Orthorhombic SrCaSc4O8 from first principles

This crystal was modelled from SrY2O4 (Cmcm) by replacing 50% of the Sr by Ca in an ordered pattern, then replacing Y by Sc.

VASP relaxed the cell in r2SCAN, with PBE PAW potentials (O, Ca_sv, Sc_sv, Sr_sv), a 520 eV cutoff, Gaussian smearing of 0.02 eV. That geometry also served for the hybrid HSE06 (VASP). A copy was also relaxed with PBEsol (VASP).

Computing times, on virtual CPUs of a shared Intel Xeon server
Method | k-points | One run
r2SCAN (VASP) | 7×7×2 | 3.9 min on 4 CPUs
PBEsol (VASP) | 7×7×2 | 3.4 min on 2 CPUs
mBJ (VASP) | 7×7×2 | 10 min on 2 CPUs
MS-PBEl (VASP) | 7×7×2 | 6.7 min on 2 CPUs
M06-SX (VASP) | 4×4×1 | 8.4 min on 16 CPUs
HSE06 (VASP) | 4×4×1 | 7.7 min on 16 CPUs
One run is the wall time to compute the 14-atom cell from scratch, at fixed geometry with those k-points, plus any analysis of its bands, orbitals and charges, which differs between methods.

The crystal is orthorhombic (Amm2). Its primitive cell in fractional coordinates:
a, b, c = 5.428, 5.428, 10.518 Å; α, β, γ = 90°, 90°, 146.23°
O 0.0017 0.9983 0.0015
O 0.0017 0.9983 0.4985
O 0.5491 0.4509 0.25
O 0.4349 0.5651 0.75
O 0.737 0.263 0.6014
O 0.2659 0.7341 0.3871
O 0.2659 0.7341 0.1129
O 0.737 0.263 0.8986
Ca 0.889 0.111 0.25
Sr 0.1135 0.8865 0.75
Sc 0.6353 0.3647 0.0753
Sc 0.3668 0.6332 0.9324
Sc 0.3668 0.6332 0.5676
Sc 0.6353 0.3647 0.4247

Property | Method and value
Band gap (eV) | r2SCAN gives 3.29, HSE06 gives 4.46, PBEsol gives 2.70
Formation energy (eV/atom) | r2SCAN gives −3.678, PBEsol gives −3.465
Volume per atom (Å³) | r2SCAN gives 12.30, PBEsol gives 12.07
Harmonic-mean electron mass (m_e) | r2SCAN gives 0.815, PBEsol gives 0.780

In r2SCAN the gap is indirect; the valence edge is mainly O p; the conduction edge is mainly Sc d.

At 0 K, the machine-learned potential SevenNet-l3i5 finds no imaginary vibration in a supercell of 56 atoms.